Relaxed structures: CoPt2NiSi4

In CoPt2NiSi4, every Co atom was replaced by Ru, Pd or Ir. Each began in the structure of CoPt2NiSi4, and the atoms and the lattice relaxed within its symmetry.

CoPt2NiSi4 (Pm), relaxed in r2SCAN (VASP):
{"group": "Pm", "cell": {"a": 5.279, "b": 3.454, "c": 5.866, "beta": 90.5}, "sites": [["Co", "1b", 0.9953, 0.5, 0.1952], ["Ni", "1a", 0.0043, 0, 0.8075], ["Pt", "1a", 0.5, 0, 0.7006], ["Pt", "1b", 0.498, 0.5, 0.3005], ["Si", "1a", 0.158, 0, 0.4136], ["Si", "1a", 0.7071, 0, 0.0822], ["Si", "1b", 0.2961, 0.5, 0.9228], ["Si", "1b", 0.8411, 0.5, 0.5776]]}

CoPt2NiSi4 (Pm), relaxed in LDA (SIESTA):
{"group": "Pm", "cell": {"a": 5.243, "b": 3.424, "c": 5.803, "beta": 90.52}, "sites": [["Co", "1b", 0.9931, 0.5, 0.1939], ["Ni", "1a", 0.0066, 0, 0.8082], ["Pt", "1a", 0.5022, 0, 0.698], ["Pt", "1b", 0.4956, 0.5, 0.3036], ["Si", "1a", 0.157, 0, 0.4101], ["Si", "1a", 0.7086, 0, 0.0834], ["Si", "1b", 0.2947, 0.5, 0.9218], ["Si", "1b", 0.8423, 0.5, 0.5811]]}

RuPt2NiSi4 (Pm), relaxed in r2SCAN (VASP):
{"group": "Pm", "cell": {"a": 5.422, "b": 3.417, "c": 6.026, "beta": 90.52}, "sites": [["Ni", "1a", 0.9998, 0, 0.7994], ["Pt", "1a", 0.4994, 0, 0.7042], ["Pt", "1b", 0.4983, 0.5, 0.3028], ["Ru", "1b", 0.9965, 0.5, 0.1901], ["Si", "1a", 0.165, 0, 0.4289], ["Si", "1a", 0.6977, 0, 0.0755], ["Si", "1b", 0.3054, 0.5, 0.9237], ["Si", "1b", 0.838, 0.5, 0.5755]]}

RuPt2NiSi4 (Pm), relaxed in LDA (SIESTA):
{"group": "Pm", "cell": {"a": 5.418, "b": 3.349, "c": 5.994, "beta": 90.47}, "sites": [["Ni", "1a", 0.0032, 0, 0.8018], ["Pt", "1a", 0.5028, 0, 0.7005], ["Pt", "1b", 0.4966, 0.5, 0.3053], ["Ru", "1b", 0.9949, 0.5, 0.1882], ["Si", "1a", 0.1658, 0, 0.4309], ["Si", "1a", 0.6958, 0, 0.0723], ["Si", "1b", 0.3029, 0.5, 0.9225], ["Si", "1b", 0.838, 0.5, 0.5784]]}

PdPt2NiSi4 (Pm), relaxed in LDA (SIESTA):
{"group": "Pm", "cell": {"a": 5.405, "b": 3.498, "c": 5.869, "beta": 90.13}, "sites": [["Ni", "1a", 0.005, 0, 0.806], ["Pd", "1b", 0.9952, 0.5, 0.1815], ["Pt", "1a", 0.5068, 0, 0.695], ["Pt", "1b", 0.4986, 0.5, 0.3075], ["Si", "1a", 0.1684, 0, 0.4304], ["Si", "1a", 0.684, 0, 0.0758], ["Si", "1b", 0.3076, 0.5, 0.908], ["Si", "1b", 0.8344, 0.5, 0.5959]]}

IrPt2NiSi4 (Pm), relaxed in LDA (SIESTA):
{"group": "Pm", "cell": {"a": 5.368, "b": 3.488, "c": 5.871, "beta": 90.45}, "sites": [["Ir", "1b", 0.9964, 0.5, 0.1859], ["Ni", "1a", 0.0039, 0, 0.8036], ["Pt", "1a", 0.5032, 0, 0.6983], ["Pt", "1b", 0.4985, 0.5, 0.308], ["Si", "1a", 0.1626, 0, 0.4249], ["Si", "1a", 0.6934, 0, 0.0779], ["Si", "1b", 0.3052, 0.5, 0.9108], ["Si", "1b", 0.8367, 0.5, 0.5907]]}

PdPt2NiSi4 (Pm), held on the lattice of CoPt2NiSi4, relaxed in r2SCAN (VASP):
{"group": "Pm", "cell": {"a": 5.279, "b": 3.454, "c": 5.866, "beta": 90.5}, "sites": [["Ni", "1a", 0.0063, 0, 0.8078], ["Pd", "1b", 0.9944, 0.5, 0.1809], ["Pt", "1a", 0.5077, 0, 0.6952], ["Pt", "1b", 0.4975, 0.5, 0.3068], ["Si", "1a", 0.1641, 0, 0.4334], ["Si", "1a", 0.6809, 0, 0.0738], ["Si", "1b", 0.3103, 0.5, 0.9103], ["Si", "1b", 0.8388, 0.5, 0.5918]]}

PdPt2NiSi4 (Pm), held on the lattice of CoPt2NiSi4, relaxed in PBEsol (VASP):
{"group": "Pm", "cell": {"a": 5.263, "b": 3.45, "c": 5.832, "beta": 90.53}, "sites": [["Ni", "1a", 0.0084, 0, 0.8097], ["Pd", "1b", 0.9925, 0.5, 0.1797], ["Pt", "1a", 0.5096, 0, 0.6931], ["Pt", "1b", 0.4957, 0.5, 0.3085], ["Si", "1a", 0.1637, 0, 0.4309], ["Si", "1a", 0.6804, 0, 0.075], ["Si", "1b", 0.3106, 0.5, 0.909], ["Si", "1b", 0.8392, 0.5, 0.5941]]}

PdPt2NiSi4 (Pm), held on the lattice of CoPt2NiSi4, relaxed in LDA (SIESTA):
{"group": "Pm", "cell": {"a": 5.243, "b": 3.425, "c": 5.803, "beta": 90.53}, "sites": [["Ni", "1a", 0.0092, 0, 0.8098], ["Pd", "1b", 0.9922, 0.5, 0.179], ["Pt", "1a", 0.5104, 0, 0.6923], ["Pt", "1b", 0.4953, 0.5, 0.309], ["Si", "1a", 0.1623, 0, 0.4315], ["Si", "1a", 0.6805, 0, 0.0747], ["Si", "1b", 0.3092, 0.5, 0.9079], ["Si", "1b", 0.8408, 0.5, 0.5956]]}
